Computed properties of La6Cu2SiGeSe14 (P3)

La6Cu2SiGeSe14 was built from La3CuSiSe7 (P63) by replacing 50% of the Si by Ge in an ordered pattern.

Structure relaxed by HSE06 in a DFT program. Relaxed separately: r2SCAN and the machine-learned potential PET-MAD-S 1.6.

Computing times, on virtual CPUs of a shared AMD EPYC server
Method | k-points | One run
HSE06 | 2×2×3 | 2.3 min on 4 CPUs
r2SCAN | 2×2×3 | 68 s on 2 CPUs
r2SCAN+D3(BJ) | 2×2×3 | 40 s on 2 CPUs
HISS+SOC | 2×2×3 | 7.6 min on 16 CPUs
PET-MAD-S 1.6 | n/a | under 1 s on 1 CPU
One run is the wall time to compute the 24-atom cell from scratch, at fixed geometry with those k-points, plus any analysis of its bands, orbitals and charges, which differs between methods. Semilocal runs correct the energies, forces and stresses of HSE06 and HISS+SOC for a coarse k-mesh, and a single run's time leaves them out.

The HSE06 k-mesh is coarse, which can put its gap about 0.05 eV off.

data_La6Cu2SiGeSe14
_symmetry_space_group_name_H-M 'P3'
_symmetry_Int_Tables_number 143
_cell_length_a 10.77
_cell_length_b 10.77
_cell_length_c 6.132
_cell_angle_alpha 90
_cell_angle_beta 90
_cell_angle_gamma 120
loop_
_atom_site_label
_atom_site_fract_x
_atom_site_fract_y
_atom_site_fract_z
Ge1 0.3333 0.6667 0.4172
Si1 0.6667 0.3333 0.9135
Cu1 0 0 0.5282
Cu2 0 0 0.0279
Se1 0.3333 0.6667 0.7958
Se2 0.6667 0.3333 0.2805
Se3 0.1631 0.253 0.517
Se4 0.2524 0.0894 0.0166
Se5 0.1033 0.5195 0.2639
Se6 0.5863 0.1105 0.7693
La1 0.2288 0.3547 0.0027
La2 0.3561 0.1272 0.5019

Band gap (eV): HSE06 gives 2.31, r2SCAN gives 1.77
Formation energy (eV/atom): HSE06 gives −1.647, r2SCAN gives −1.668, PET-MAD-S 1.6 gives −1.667
Volume per atom (Å³): HSE06 gives 25.66, r2SCAN gives 25.83, PET-MAD-S 1.6 gives 25.80
Bulk modulus (GPa): PET-MAD-S 1.6 gives 51

In HSE06 the gap is indirect.

At 0 K, HSE06 finds no imaginary vibration at the zone centre.